Crystal record: Li2Ni2MnO6 (C2)

The starting structure is Materials Project mp-762624.

VASP relaxed the atoms and the lattice in PBE+U, with PBE PAW potentials (Li_sv, O, Mn_pv, Ni_pv), a 520 eV cutoff, Gaussian smearing of 0.05 eV, U = 3.9 eV on Mn d, U = 6.2 eV on Ni d and 8×4×8 k-points along the computed cell's own vectors. r2SCAN was run once at that geometry, with no U, from the same starting spins. The spins are collinear and spin–orbit coupling is left out, so no moment has an orbital part. An atom's moment is the part within a sphere round it, so the atoms' moments needn't add up to the cell's. In a test, such moments on V to Ni lay typically 0.2 to 0.4 μB from measured ordered moments. In a test, a search of spin orders like the one below ended with antiparallel spins for three in four known antiferromagnets, and with parallel ones for seven in eight ferromagnets.

Computing times, on virtual CPUs of a shared server
Method | k-points | Work | Runs | Total CPU time
PBE+U (VASP) | 8×4×8 | 1 cell of 11 atoms, relaxed | 12 | 23 h
r2SCAN (VASP) | 8×4×8 | 1 cell of 11 atoms, fixed geometry | 1 | 32 min
A total includes any relaxation, mostly from another method's geometry, and further runs for band edges, spin states, other properties or references, whose cells and meshes can differ.

The PBE+U formation energy is against the pure elements, each relaxed by the same method but with no U on Mn or Ni. It includes the fitted corrections of Wang et al. (2021) that the Materials Project uses: −0.687 eV for each O, −1.668 eV for each Mn and −2.541 eV for each Ni. In a test on known compounds, such values lay typically 0.05 eV per atom from measured enthalpies, and over 0.18 in one case of ten. It doesn't show whether the crystal is stable against other compounds.

Property | Method and value
Net spin moment of the 11-atom cell | PBE+U gives 5.00 μB, r2SCAN gives 5.00 μB
Formation energy | PBE+U gives −1.614 eV/atom
Volume | PBE+U gives 9.63 Å³ per atom

In PBE+U the state given has parallel spins, and a gap at the computed k-points. Its spins started with sizes of 5 μB on Mn and 3 μB on Ni. The crystal was first relaxed from a start with parallel spins, and two other patterns of signs were then tried at that geometry. The first state is the one given. The nearest other had antiparallel spins that cancel, and lay within 1 meV per atom of Mn or Ni of it, above or below. So small a difference leaves the true order open. The relaxation kept the symmetry of the atoms and their starting spins. Any distortions of under 0.02 Å were then averaged out.

The crystal is monoclinic, C2 (No. 5), with a = 12.792 Å, b = 2.921 Å, c = 5.889 Å, β = 105.8°. These and the sites are of the conventional cell, and the computed one has 11 atoms.

Element | Site | Position | Spin moment in PBE+U (μB) | Spin moment in r2SCAN (μB)
Li | 4c | 0.3425, 0.3075, 0.1975 | 0.00 | 0.00
O | 4c | 0.1555, 0.3802, 0.0886 | −0.04 | 0.06
O | 4c | 0.0078, 0.8585, 0.2201 | −0.11 | −0.02
O | 4c | 0.1805, 0.2807, 0.5742 | −0.09 | 0.06
Mn | 2a | 0, 0.3589, 0 | 3.14 | 2.92
Ni | 4c | 0.3341, 0.3268, 0.6654 | 1.19 | 0.89